Computed properties of CoPd2Fe (P4/mmm)

CoPd2Fe was modelled from Ni3Fe (Pm-3m) by replacing 33.3% of the Ni by Co in an ordered pattern, then replacing Ni by Pd.

We optimised the atoms and lattice with plane-wave PBE in our DFT code, keeping the symmetry. We then ran r2SCAN (our DFT code) and LDA (VASP) on the result. For comparison we relaxed it with the machine-learned potential PET-OMat-S.

Computing times, on virtual CPUs of a shared Intel Xeon (Granite Rapids) server
Method | k-points | One run
PBE (our DFT code) | 10×10×10 | 2.1 min on 1 CPU
LDA (VASP) | 10×10×10 | not given
r2SCAN (our DFT code) | 10×10×10 | 2 min on 1 CPU
PET-OMat-S | n/a | under 1 s on 1 CPU
One run is the wall time to compute the 4-atom cell from scratch, at fixed geometry with those k-points, plus any analysis of its bands, orbitals and charges, which differs between methods.

The density of states is a broadened average over interpolated bands, and can be 20% or more from the value at the Fermi level itself. The Fermi velocity is from interpolated bands, which at times puts it 10 to 20% too low. Bulk CoPd2Fe was computed with parallel spins. At its relaxed geometry under PBE, the lower of two antiparallel starts ends about 65 meV per magnetic atom higher, and no other order was tried.

Property | Method and value
Formation energy (eV/atom) | PBE gives −0.017, PET-OMat-S gives −0.027
Spin moment per atom (μB) | PBE gives 1.39, r2SCAN gives 1.49, LDA gives 1.36
Volume per atom (Å³) | PBE gives 13.58, PET-OMat-S gives 13.55
Bulk modulus (GPa) | PET-OMat-S gives 153
Density of states at E_F (states/eV per atom) | PBE gives 0.80, r2SCAN gives 0.45, LDA gives 1.01
Mean Fermi velocity (10⁵ m/s) | PBE gives 3.3, r2SCAN gives 5.5, LDA gives 2.9

It has no band gap in PBE, and the states at the Fermi level are mainly Co d and Pd d.

At 0 K, PET-OMat-S finds it unstable, with imaginary vibration in a supercell of 32 atoms (down to 33i cm⁻¹).

data_CoPd2Fe
_symmetry_space_group_name_H-M 'P4/mmm'
_symmetry_Int_Tables_number 123
_cell_length_a 3.792
_cell_length_b 3.792
_cell_length_c 3.779
_cell_angle_alpha 90
_cell_angle_beta 90
_cell_angle_gamma 90
loop_
_atom_site_label
_atom_site_fract_x
_atom_site_fract_y
_atom_site_fract_z
Fe1 0 0 0
Co1 0.5 0.5 0
Pd1 0 0.5 0.5